BaSrZn2SiAl (P3m1)

BaSrZn2SiAl was derived from BaSrZn2SiSn (P3m1) by replacing Sn by Al.

The geometry is from r2SCAN (500 eV cutoff) under symmetry constraints. Values from the hybrid HSE06 follow a separate relaxation.

Computing times, on virtual CPUs of a shared AMD EPYC server
Method | k-points | One run
r2SCAN | 9×9×4 | 52 s on 1 CPU
r2SCAN+SOC | 9×9×4 | 1.7 min on 1 CPU
HSE06 | 7×7×3 | 72 s on 2 CPUs
One run is the wall time to compute the 6-atom cell from scratch, at fixed geometry with those k-points, plus any analysis of its bands, orbitals and charges, which differs between methods.

In a related crystal, the Drude plasma energy (mean over directions) still moved with a finer grid through the Fermi surface. The plasma energy is the unscreened one, from the bands' slopes on the Fermi surface, which was sampled on a fine grid of its own, and not on the k-mesh. It is not the plasmon's energy, which is shifted by transitions between bands. Among metals that have been measured, Drude fits to optical data mostly come within 10% of such values for simple and noble metals. They are up to about 40% lower for transition metals and their compounds, and lower still for strongly correlated ones. The mean over directions is a root mean square, and can be far from the value in any one direction: here the values in the basal plane and along c differ by a factor of up to 7.2. In so anisotropic a metal, the value for the direction that conducts least is rough, and can be off twofold or more. The resistivity is only the part that phonons cause in a perfect, ordered crystal, by the Boltzmann equation with harmonic phonons and no thermal expansion. In tests, half of 74 compounds measured 1.1 to 2 times r2SCAN's value, or 1.2 to 2.1 times PBEsol's, in part from their defects. A quarter measured more, carbides often several times as much, and a few about a third less than was computed. The mean over directions is the inverse of the mean conductivity, and is near a polycrystal's value. HSE06 tends to make a metal's bands too wide and its moments too large, so a GGA is often nearer to measurement.

The crystal is trigonal (P3m1). Its primitive cell in JSON:
{"lattice_angstrom": [[4.358, 0.0, 0.0], [-2.179, 3.7742, 0.0], [0.0, 0.0, 9.8032]], "species": ["Si", "Zn", "Zn", "Sr", "Al", "Ba"], "fractional": [[0.6667, 0.3333, 0.2459], [0.3333, 0.6667, 0.2524], [0.6667, 0.3333, 0.7274], [0.0, 0.0, 0.4771], [0.3333, 0.6667, 0.7263], [0.0, 0.0, 0.9995]]}

Formation energy (eV/atom): r2SCAN gives −0.348, HSE06 gives −0.286
Volume per atom (Å³): r2SCAN gives 26.87, HSE06 gives 27.40
Resistivity from phonons at 300 K (mean over directions), in μΩ cm: r2SCAN gives 60.6
Drude plasma energy (mean over directions), in eV: r2SCAN gives 3.53

It has no band gap in r2SCAN. It has none in HSE06 either.

At 0 K, r2SCAN finds no imaginary vibration in a supercell of 108 atoms.